Relaxed structures: NbMoAl10

In NbMoAl10, one Al atom in 40 (next to 9 Al and 3 Mo) was replaced by Si, Ga or Sn. All runs used one cell of 48 atoms, in which the atoms and the lattice relaxed.

NbMoAl10 (R-3), relaxed in PBE:
{"group": "R-3", "cell": {"a": 5.001, "c": 26.473}, "sites": [["Al", "6c", 0, 0, 0.1697], ["Al", "6c", 0, 0, 0.3302], ["Al", "18f", 0.0038, 0.3447, 0.2493], ["Mo", "3b", 0, 0, 0.5], ["Nb", "3a", 0, 0, 0]]}

Si substituting for Al (next to 9 Al and 3 Mo) in NbMoAl10 (R-3), 1 in 40, relaxed in PBE:
{"group": "R3", "cell": {"a": 9.982, "c": 26.47}, "sites": [["Al", "3a", 0, 0, 0.1697], ["Al", "3a", 0, 0, 0.6696], ["Al", "3a", 0, 0, 0.8299], ["Al", "9b", 0.0002, 0.5001, 0.8305], ["Al", "9b", 0.0004, 0.8297, 0.2511], ["Al", "9b", 0.0009, 0.5005, 0.1695], ["Al", "9b", 0.0019, 0.3305, 0.2507], ["Al", "9b", 0.0026, 0.501, 0.6695], ["Al", "9b", 0.0026, 0.8386, 0.9172], ["Al", "9b", 0.0034, 0.1657, 0.4157], ["Al", "9b", 0.0052, 0.6689, 0.4159], ["Al", "9b", 0.1624, 0.4926, 0.4157], ["Al", "9b", 0.1645, 0.0038, 0.0828], ["Al", "9b", 0.1667, 0.8328, 0.6639], ["Al", "9b", 0.1694, 0.1627, 0.5844], ["Mo", "3a", 0, 0, 0], ["Mo", "9b", 0.0065, 0.5031, 0.9999], ["Nb", "3a", 0, 0, 0.5002], ["Nb", "9b", 0.0001, 0.5, 0.5001], ["Si", "3a", 0, 0, 0.3297]]}

Ga substituting for Al (next to 9 Al and 3 Mo) in NbMoAl10 (R-3), 1 in 40, relaxed in PBE:
{"group": "R3", "cell": {"a": 10.011, "c": 26.45}, "sites": [["Al", "3a", 0, 0, 0.1696], ["Al", "3a", 0, 0, 0.33], ["Al", "3a", 0, 0, 0.6702], ["Al", "9b", 0.0002, 0.4999, 0.6699], ["Al", "9b", 0.0002, 0.5, 0.3302], ["Al", "9b", 0.0005, 0.5004, 0.8303], ["Al", "9b", 0.0016, 0.8284, 0.751], ["Al", "9b", 0.0018, 0.3292, 0.7508], ["Al", "9b", 0.0018, 0.5008, 0.1697], ["Al", "9b", 0.0033, 0.839, 0.4174], ["Al", "9b", 0.0054, 0.1683, 0.9157], ["Al", "9b", 0.0059, 0.6692, 0.9159], ["Al", "9b", 0.163, 0.4944, 0.9159], ["Al", "9b", 0.1648, 0.0044, 0.5827], ["Al", "9b", 0.1684, 0.1625, 0.084], ["Ga", "3a", 0, 0, 0.8298], ["Mo", "3a", 0, 0, 0.5], ["Mo", "9b", 0.1672, 0.3346, 0.8333], ["Nb", "3a", 0, 0, 0.9998], ["Nb", "9b", 0, 0.5001, 0]]}

Sn substituting for Al (next to 9 Al and 3 Mo) in NbMoAl10 (R-3), 1 in 40, relaxed in PBE:
{"group": "R3", "cell": {"a": 10.046, "c": 26.528}, "sites": [["Al", "3a", 0, 0, 0.3293], ["Al", "3a", 0, 0, 0.6701], ["Al", "3a", 0, 0, 0.8304], ["Al", "9b", 0.0011, 0.1707, 0.7508], ["Al", "9b", 0.003, 0.6634, 0.4174], ["Al", "9b", 0.0047, 0.8393, 0.9159], ["Al", "9b", 0.0061, 0.3381, 0.9158], ["Al", "9b", 0.0063, 0.1649, 0.4169], ["Al", "9b", 0.1528, 0.6688, 0.9175], ["Al", "9b", 0.1619, 0.1607, 0.5829], ["Al", "9b", 0.165, 0.4932, 0.7494], ["Al", "9b", 0.1664, 0.8329, 0.0029], ["Al", "9b", 0.1665, 0.8331, 0.6634], ["Al", "9b", 0.1673, 0.8323, 0.5029], ["Al", "9b", 0.1715, 0.3434, 0.1635], ["Mo", "3a", 0, 0, 0.4999], ["Mo", "9b", 0.0031, 0.5016, 0.5001], ["Nb", "3a", 0, 0, 0.0004], ["Nb", "9b", 0.1665, 0.3338, 0.3335], ["Sn", "3a", 0, 0, 0.171]]}
